Relaxed structures: MgCdS2

A uniaxial stress strained MgCdS2 along [11-20]. Positive strain is tensile. Indices refer to the conventional cell of the ordered crystal (R-3m). On the cubic axes of the simpler crystal in which Mg and Cd aren't told apart, [11-20] is of the type <110>. The atoms and the rest of the lattice relaxed, so that the only stress is the imposed one.

MgCdS2 (R-3m), relaxed in PBE+D4 (CP2K):
{"group": "R-3m", "cell": {"a": 3.756, "c": 18.406}, "sites": [["Cd", "3a", 0, 0, 0], ["Mg", "3b", 0, 0, 0.5], ["S", "6c", 0, 0, 0.2454]]}

MgCdS2 (R-3m), -0.8% uniaxial strain along [11-20], relaxed in PBE (VASP):
{"group": "C2/m", "cell": {"a": 6.591, "b": 3.767, "c": 6.592, "beta": 109.45}, "sites": [["Cd", "2a", 0, 0, 0], ["Mg", "2d", 0, 0.5, 0.5], ["S", "4i", 0.2451, 0, 0.7362]]}

MgCdS2 (R-3m), -0.8% uniaxial strain along [11-20], relaxed in PBE+D4 (CP2K):
{"group": "C2/m", "cell": {"a": 6.518, "b": 3.726, "c": 6.52, "beta": 109.4}, "sites": [["Cd", "2a", 0, 0, 0], ["Mg", "2d", 0, 0.5, 0.5], ["S", "4i", 0.2451, 0, 0.7361]]}

MgCdS2 (R-3m), -1.6% uniaxial strain along [11-20], relaxed in PBE (VASP):
{"group": "C2/m", "cell": {"a": 6.604, "b": 3.737, "c": 6.606, "beta": 109.42}, "sites": [["Cd", "2a", 0, 0, 0], ["Mg", "2d", 0, 0.5, 0.5], ["S", "4i", 0.2448, 0, 0.7361]]}

MgCdS2 (R-3m), -1.6% uniaxial strain along [11-20], relaxed in PBE+D4 (CP2K):
{"group": "C2/m", "cell": {"a": 6.531, "b": 3.696, "c": 6.533, "beta": 109.33}, "sites": [["Cd", "2a", 0, 0, 0], ["Mg", "2d", 0, 0.5, 0.5], ["S", "4i", 0.2447, 0, 0.7361]]}

MgCdS2 (R-3m), -2.4% uniaxial strain along [11-20], relaxed in PBE (VASP):
{"group": "C2/m", "cell": {"a": 6.617, "b": 3.706, "c": 6.619, "beta": 109.37}, "sites": [["Cd", "2a", 0, 0, 0], ["Mg", "2d", 0, 0.5, 0.5], ["S", "4i", 0.2444, 0, 0.736]]}

MgCdS2 (R-3m), -2.4% uniaxial strain along [11-20], relaxed in PBE+D4 (CP2K):
{"group": "C2/m", "cell": {"a": 6.543, "b": 3.666, "c": 6.545, "beta": 109.24}, "sites": [["Cd", "2a", 0, 0, 0], ["Mg", "2d", 0, 0.5, 0.5], ["S", "4i", 0.2443, 0, 0.736]]}

MgCdS2 (R-3m), -2.4% uniaxial strain along [11-20], other dimensions held, relaxed in PBE (VASP):
{"group": "C2/m", "cell": {"a": 6.577, "b": 3.706, "c": 6.579, "beta": 109.47}, "sites": [["Cd", "2a", 0, 0, 0], ["Mg", "2d", 0, 0.5, 0.5], ["S", "4i", 0.2448, 0, 0.7358]]}

MgCdS2 (R-3m), -2.4% uniaxial strain along [11-20], other dimensions held, relaxed in PBE+D4 (CP2K):
{"group": "C2/m", "cell": {"a": 6.506, "b": 3.666, "c": 6.508, "beta": 109.47}, "sites": [["Cd", "2a", 0, 0, 0], ["Mg", "2d", 0, 0.5, 0.5], ["S", "4i", 0.2447, 0, 0.7357]]}
